Relaxed structures: TiO2

Films of TiO2 with (100) faces were cut to different thicknesses. Each has the bulk's composition, and bare surfaces. The in-plane lattice was held at the bulk's, and all atoms relaxed.

The (100) surface of TiO2 (C2/m), 5.9 Å film, relaxed in PBE (GPAW):
12
Lattice="3.7633 0 0 0 6.627 0 0 0 17.5105" pbc="T T F"
O 0 2.613 6.7
O 0 5.926 6.699
Ti 0 0.895 7.542
Ti 0 4.209 7.542
O 1.882 1.06 8.05
O 1.882 4.374 8.05
O 0 0.456 9.461
O 0 3.77 9.461
Ti 1.882 0.622 9.969
Ti 1.882 3.935 9.969
O 1.882 2.218 10.811
O 1.882 5.532 10.811

The (100) surface of TiO2 (C2/m), 5.9 Å film, relaxed in vdW-DF-cx (SIESTA):
12
Lattice="3.744 0 0 0 6.5654 0 0 0 17.5105" pbc="T T F"
O 0 2.718 6.698
O 0 6.001 6.698
Ti 0 0.996 7.568
Ti 0 4.279 7.568
O 1.872 1.203 8.1
O 1.872 4.486 8.1
O 0 0.3 9.41
O 0 3.583 9.41
Ti 1.872 0.507 9.943
Ti 1.872 3.79 9.943
O 1.872 2.068 10.812
O 1.872 5.351 10.812

The (100) surface of TiO2 (C2/m), 11.8 Å film, relaxed in PBE (GPAW):
24
Lattice="3.7633 0 0 0 6.627 0 0 0 23.3862" pbc="T T F"
O 0 2.582 6.606
O 0 6.17 6.951
Ti 0 4.237 7.36
O 1.882 4.356 7.737
Ti 0 1.1 7.798
O 1.882 1.352 8.412
O 0 3.608 9.178
Ti 1.882 3.838 9.676
O 0 0.65 9.827
Ti 1.882 0.663 10.319
O 1.882 5.399 10.427
O 1.882 2.514 11.021
O 1.882 0.521 12.365
O 1.882 4.262 12.959
Ti 1.882 2.371 13.067
O 0 2.385 13.559
Ti 1.882 5.824 13.711
O 0 6.054 14.208
O 1.882 1.682 14.975
Ti 0 1.934 15.588
O 1.882 5.305 15.65
Ti 0 5.425 16.027
O 0 3.491 16.435
O 0 0.453 16.78

The (100) surface of TiO2 (C2/m), 11.8 Å film, relaxed in vdW-DF-cx (SIESTA):
24
Lattice="3.744 0 0 0 6.5654 0 0 0 23.3862" pbc="T T F"
O 0 2.709 6.615
O 0 6.277 7.027
Ti 0 4.339 7.398
O 1.872 4.446 7.777
Ti 0 1.271 7.862
O 1.872 1.546 8.494
O 0 3.547 9.163
Ti 1.872 3.766 9.665
O 0 0.655 9.839
Ti 1.872 0.643 10.343
O 1.872 5.331 10.425
O 1.872 2.502 11.054
O 1.872 0.504 12.332
Ti 1.872 2.363 13.044
O 1.872 4.241 12.961
O 0 2.351 13.547
Ti 1.872 5.806 13.721
O 0 6.025 14.223
O 1.872 1.46 14.892
Ti 0 1.735 15.524
O 1.872 5.125 15.61
Ti 0 5.233 15.989
O 0 3.295 16.359
O 0 0.297 16.771

The (100) surface of TiO2 (C2/m), 17.6 Å film, relaxed in PBE (GPAW):
36
Lattice="3.7633 0 0 0 6.627 0 0 0 29.262" pbc="T T F"
O 0 2.594 6.6
O 0 6.217 7.006
Ti 0 4.254 7.328
O 1.882 4.375 7.693
Ti 0 1.144 7.851
O 1.882 1.417 8.473
O 0 3.591 9.135
Ti 1.882 3.813 9.614
O 0 0.657 9.89
Ti 1.882 0.622 10.4
O 1.882 5.365 10.39
O 1.882 2.569 11.031
O 1.882 0.505 12.362
Ti 1.882 2.503 12.959
O 1.882 4.373 13.205
O 0 2.399 13.379
Ti 1.882 6.003 13.893
O 0 6.267 14.43
O 1.882 1.598 14.832
Ti 0 1.862 15.369
O 1.882 5.466 15.883
O 0 3.492 16.057
Ti 0 5.362 16.303
O 0 0.733 16.9
O 0 5.296 18.231
Ti 0 0.616 18.862
O 0 2.5 18.872
O 1.882 0.582 19.372
Ti 0 4.052 19.648
O 1.882 4.274 20.127
O 0 6.448 20.789
Ti 1.882 0.094 21.411
O 0 3.49 21.569
Ti 1.882 3.611 21.934
O 1.882 1.648 22.256
O 1.882 5.272 22.662

The (100) surface of TiO2 (C2/m), 17.6 Å film, relaxed in vdW-DF-cx (SIESTA):
36
Lattice="3.744 0 0 0 6.5654 0 0 0 29.262" pbc="T T F"
O 0 2.703 6.637
O 0 6.295 7.081
Ti 0 4.343 7.393
O 1.872 4.455 7.764
Ti 0 1.286 7.919
O 1.872 1.569 8.549
O 0 3.561 9.159
Ti 1.872 3.775 9.641
O 0 0.683 9.912
Ti 1.872 0.631 10.433
O 1.872 5.327 10.433
O 1.872 2.566 11.071
O 1.872 0.515 12.372
Ti 1.872 2.495 12.977
O 1.872 4.347 13.219
O 0 2.378 13.391
Ti 1.872 5.975 13.906
O 0 6.24 14.432
O 1.872 1.552 14.83
Ti 0 1.817 15.356
O 1.872 5.414 15.871
O 0 3.445 16.043
Ti 0 5.297 16.285
O 0 0.712 16.89
O 0 5.226 18.191
Ti 0 0.595 18.829
O 0 2.465 18.829
O 1.872 0.544 19.35
Ti 0 4.017 19.621
O 1.872 4.232 20.103
O 0 6.223 20.713
Ti 1.872 6.506 21.343
O 0 3.337 21.498
Ti 1.872 3.449 21.869
O 1.872 1.497 22.181
O 1.872 5.089 22.625
